Relaxed structures: VCrMnGe

In VCrMnGe, every Cr atom was replaced by Mo, Ta or W. Each began in the structure of VCrMnGe, and the atoms and the lattice relaxed within its symmetry.

VCrMnGe (F-43m), spin-polarized, relaxed in r2SCAN (VASP) (doubtful):
{"group": "F-43m", "cell": {"a": 5.828}, "sites": [["Cr", "4d", 0.25, 0.25, 0.75], ["Ge", "4b", 0, 0, 0.5], ["Mn", "4c", 0.25, 0.25, 0.25], ["V", "4a", 0, 0, 0]]}

VCrMnGe (F-43m), spin-polarized, relaxed in PBEsol (GPAW) (doubtful):
{"group": "F-43m", "cell": {"a": 5.773}, "sites": [["Cr", "4c", 0.25, 0.25, 0.25], ["Ge", "4b", 0, 0, 0.5], ["Mn", "4d", 0.25, 0.25, 0.75], ["V", "4a", 0, 0, 0]]}

VCrMnGe (F-43m), spin-polarized, relaxed in LDA (VASP) (doubtful):
{"group": "F-43m", "cell": {"a": 5.701}, "sites": [["Cr", "4d", 0.25, 0.25, 0.75], ["Ge", "4b", 0, 0, 0.5], ["Mn", "4c", 0.25, 0.25, 0.25], ["V", "4a", 0, 0, 0]]}

VCrMnGe (F-43m), spin-polarized, relaxed in SOGGA (VASP) (doubtful):
{"group": "F-43m", "cell": {"a": 5.748}, "sites": [["Cr", "4d", 0.25, 0.25, 0.75], ["Ge", "4b", 0, 0, 0.5], ["Mn", "4c", 0.25, 0.25, 0.25], ["V", "4a", 0, 0, 0]]}

VCrMnGe (F-43m), spin-polarized, relaxed in SCAN (VASP) (doubtful):
{"group": "F-43m", "cell": {"a": 5.795}, "sites": [["Cr", "4d", 0.25, 0.25, 0.75], ["Ge", "4b", 0, 0, 0.5], ["Mn", "4c", 0.25, 0.25, 0.25], ["V", "4a", 0, 0, 0]]}

VMoMnGe (F-43m), spin-polarized, not the ground state, relaxed in LDA (VASP) (doubtful):
{"group": "F-43m", "cell": {"a": 5.895}, "sites": [["Ge", "4b", 0, 0, 0.5], ["Mn", "4c", 0.25, 0.25, 0.25], ["Mo", "4d", 0.25, 0.25, 0.75], ["V", "4a", 0, 0, 0]]}

VMoMnGe (F-43m), spin-polarized, not the ground state, relaxed in SOGGA (VASP):
{"group": "F-43m", "cell": {"a": 5.918}, "sites": [["Ge", "4b", 0, 0, 0.5], ["Mn", "4d", 0.25, 0.25, 0.75], ["Mo", "4c", 0.25, 0.25, 0.25], ["V", "4a", 0, 0, 0]]}

VMoMnGe (F-43m), spin-polarized, not the ground state, relaxed in SCAN (VASP) (doubtful):
{"group": "F-43m", "cell": {"a": 6.014}, "sites": [["Ge", "4b", 0, 0, 0.5], ["Mn", "4c", 0.25, 0.25, 0.25], ["Mo", "4d", 0.25, 0.25, 0.75], ["V", "4a", 0, 0, 0]]}

VTaMnGe (F-43m), unstable to distortion according to a learned potential, relaxed in PBEsol (GPAW):
{"group": "F-43m", "cell": {"a": 6.037}, "sites": [["Ge", "4b", 0, 0, 0.5], ["Mn", "4c", 0.25, 0.25, 0.25], ["Ta", "4d", 0.25, 0.25, 0.75], ["V", "4a", 0, 0, 0]]}

VTaMnGe (F-43m), unstable to distortion according to a learned potential, relaxed in LDA (VASP):
{"group": "F-43m", "cell": {"a": 5.989}, "sites": [["Ge", "4b", 0, 0, 0.5], ["Mn", "4d", 0.25, 0.25, 0.75], ["Ta", "4c", 0.25, 0.25, 0.25], ["V", "4a", 0, 0, 0]]}

VTaMnGe (F-43m), unstable to distortion according to a learned potential, relaxed in SOGGA (VASP):
{"group": "F-43m", "cell": {"a": 6.014}, "sites": [["Ge", "4b", 0, 0, 0.5], ["Mn", "4d", 0.25, 0.25, 0.75], ["Ta", "4c", 0.25, 0.25, 0.25], ["V", "4a", 0, 0, 0]]}

VTaMnGe (F-43m), unstable to distortion according to a learned potential, relaxed in SCAN (VASP) (doubtful: a missing or small moment may come from starting with too little spin, or none):
{"group": "F-43m", "cell": {"a": 6.026}, "sites": [["Ge", "4b", 0, 0, 0.5], ["Mn", "4d", 0.25, 0.25, 0.75], ["Ta", "4c", 0.25, 0.25, 0.25], ["V", "4a", 0, 0, 0]]}

VWMnGe (F-43m), not the ground state, relaxed in PBEsol (GPAW) (doubtful):
{"group": "F-43m", "cell": {"a": 5.959}, "sites": [["Ge", "4b", 0, 0, 0.5], ["Mn", "4c", 0.25, 0.25, 0.25], ["V", "4a", 0, 0, 0], ["W", "4d", 0.25, 0.25, 0.75]]}

VWMnGe (F-43m), not the ground state, relaxed in LDA (VASP) (doubtful):
{"group": "F-43m", "cell": {"a": 5.917}, "sites": [["Ge", "4b", 0, 0, 0.5], ["Mn", "4c", 0.25, 0.25, 0.25], ["V", "4a", 0, 0, 0], ["W", "4d", 0.25, 0.25, 0.75]]}

VWMnGe (F-43m), not the ground state, relaxed in SOGGA (VASP) (doubtful):
{"group": "F-43m", "cell": {"a": 5.937}, "sites": [["Ge", "4b", 0, 0, 0.5], ["Mn", "4d", 0.25, 0.25, 0.75], ["V", "4a", 0, 0, 0], ["W", "4c", 0.25, 0.25, 0.25]]}

VWMnGe (F-43m), not the ground state, relaxed in SCAN (VASP) (doubtful):
{"group": "F-43m", "cell": {"a": 5.948}, "sites": [["Ge", "4b", 0, 0, 0.5], ["Mn", "4c", 0.25, 0.25, 0.25], ["V", "4a", 0, 0, 0], ["W", "4d", 0.25, 0.25, 0.75]]}

VTaMnGe (F-43m), held on the lattice of VCrMnGe, spin-polarized, relaxed in r2SCAN (VASP):
{"group": "F-43m", "cell": {"a": 5.828}, "sites": [["Ge", "4b", 0, 0, 0.5], ["Mn", "4c", 0.25, 0.25, 0.25], ["Ta", "4d", 0.25, 0.25, 0.75], ["V", "4a", 0, 0, 0]]}

VTaMnGe (F-43m), held on the lattice of VCrMnGe, spin-polarized, relaxed in PBEsol (GPAW):
{"group": "F-43m", "cell": {"a": 5.773}, "sites": [["Ge", "4b", 0, 0, 0.5], ["Mn", "4d", 0.25, 0.25, 0.75], ["Ta", "4c", 0.25, 0.25, 0.25], ["V", "4a", 0, 0, 0]]}

VTaMnGe (F-43m), held on the lattice of VCrMnGe, spin-polarized, relaxed in LDA (VASP):
{"group": "F-43m", "cell": {"a": 5.701}, "sites": [["Ge", "4b", 0, 0, 0.5], ["Mn", "4c", 0.25, 0.25, 0.25], ["Ta", "4d", 0.25, 0.25, 0.75], ["V", "4a", 0, 0, 0]]}

VTaMnGe (F-43m), held on the lattice of VCrMnGe, spin-polarized, relaxed in SOGGA (VASP):
{"group": "F-43m", "cell": {"a": 5.748}, "sites": [["Ge", "4b", 0, 0, 0.5], ["Mn", "4c", 0.25, 0.25, 0.25], ["Ta", "4d", 0.25, 0.25, 0.75], ["V", "4a", 0, 0, 0]]}

VTaMnGe (F-43m), held on the lattice of VCrMnGe, spin-polarized, relaxed in SCAN (VASP):
{"group": "F-43m", "cell": {"a": 5.795}, "sites": [["Ge", "4b", 0, 0, 0.5], ["Mn", "4c", 0.25, 0.25, 0.25], ["Ta", "4d", 0.25, 0.25, 0.75], ["V", "4a", 0, 0, 0]]}
